Relaxed structures: ZrReSe4

A uniaxial stress strained ZrReSe4 along [11-20]. Positive strain is tensile. The atoms and the rest of the lattice relaxed, so that the only stress is the imposed one.

ZrReSe4 (P-6m2), unstable to distortion according to a learned potential, relaxed in PBE+D3(BJ) (GPAW):
{"group": "P-6m2", "cell": {"a": 3.501, "c": 12.351}, "sites": [["Re", "1c", "1/3", "2/3", 0], ["Se", "2g", 0, 0, 0.1244], ["Se", "2h", "1/3", "2/3", 0.3597], ["Zr", "1b", 0, 0, 0.5]]}

ZrReSe4 (P-6m2), +0.8% uniaxial strain along [11-20], relaxed in PBE+D3(BJ) (GPAW):
{"group": "Amm2", "cell": {"a": 12.349, "b": 3.529, "c": 6.021}, "sites": [["Re", "2a", 0, 0, 0.6672], ["Se", "4c", 0.1243, 0, 0.3322], ["Se", "4c", 0.3597, 0, 0.6683], ["Zr", "2b", 0.5, 0, 0.3319]]}

ZrReSe4 (P-6m2), +1.6% uniaxial strain along [11-20], relaxed in PBE+D3(BJ) (GPAW):
{"group": "Amm2", "cell": {"a": 12.344, "b": 3.557, "c": 5.986}, "sites": [["Re", "2a", 0, 0, 0.6677], ["Se", "4c", 0.1243, 0, 0.3312], ["Se", "4c", 0.3598, 0, 0.6696], ["Zr", "2b", 0.5, 0, 0.3307]]}

ZrReSe4 (P-6m2), +2.4% uniaxial strain along [11-20], relaxed in PBE+D3(BJ) (GPAW):
{"group": "Amm2", "cell": {"a": 12.336, "b": 3.585, "c": 5.954}, "sites": [["Re", "2a", 0, 0, 0.6667], ["Se", "4c", 0.1243, 0, 0.329], ["Se", "4c", 0.3598, 0, 0.6721], ["Zr", "2b", 0.5, 0, 0.3311]]}

ZrReSe4 (P-6m2), +2.4% uniaxial strain along [11-20], other dimensions held, relaxed in PBE+D3(BJ) (GPAW):
{"group": "Amm2", "cell": {"a": 12.35, "b": 3.585, "c": 6.064}, "sites": [["Re", "2a", 0, 0, 0.6671], ["Se", "4c", 0.1232, 0, 0.3313], ["Se", "4c", 0.3607, 0, 0.6694], ["Zr", "2b", 0.5, 0, 0.3315]]}
